Computed properties of NaCa2LaTi4O12 (P-42m)

This crystal was derived from NaSr2LaTi4O12 (P-42m) by replacing Sr by Pb, then replacing Pb by Ca.

Method
The DFT code relaxed the cell in PBE, with the DFT code's soft PAW datasets, plane waves to 420 eV, Gaussian smearing of 0.02 eV. That geometry also served for the hybrid PBE0. A copy was also relaxed with the machine-learned potential SevenNet-0.

Computing times, on virtual CPUs of a shared Intel Xeon (Granite Rapids) server
Method | k-points | One run
PBE | 4×4×3 | 28 s on 1 CPU
r2SCAN | 4×4×3 | 2.5 min on 2 CPUs
PBE0 | 2×2×2 | 2.9 min on 1 CPU
SevenNet-0 | n/a | under 1 s on 1 CPU
One run is the wall time to compute the 20-atom cell from scratch, at fixed geometry with those k-points, plus any analysis of its bands, orbitals and charges, which differs between methods.

A machine-learned potential finds that this structure, once disturbed, distorts and gains at least 7 meV per atom.

Properties
Property | Method and value
Band gap (eV) | PBE gives 1.90, PBE0 gives 4.09
Formation energy (eV/atom) | PBE gives −3.070, SevenNet-0 gives −3.116
Volume per atom (Å³) | PBE gives 11.62, SevenNet-0 gives 11.66
Harmonic-mean electron mass (m_e) | PBE gives 0.690
Harmonic-mean hole mass (m_e) | PBE gives 1.81

In PBE the gap is direct; the valence edge is mainly O p; the conduction edge is mainly Ti d.

Stability
At 0 K, PBE finds it unstable, with imaginary vibration at the zone centre (down to 153i cm⁻¹).

Structure
{"space_group": "P-42m (No. 111)", "abc_angstrom": [5.442, 5.442, 7.849], "angles": [90, 90, 90], "sites": [["O", "4n", 0.1939, 0.1939, 0.252], ["O", "4n", 0.2972, 0.7028, 0.256], ["O", "2e", 0, 0.5, 0], ["O", "2f", 0, 0.5, 0.5], ["Na", "1d", 0.5, 0.5, 0], ["Ti", "4m", 0, 0.5, 0.2518], ["Ca", "1c", 0, 0, 0.5], ["Ca", "1b", 0.5, 0.5, 0.5], ["La", "1a", 0, 0, 0]]}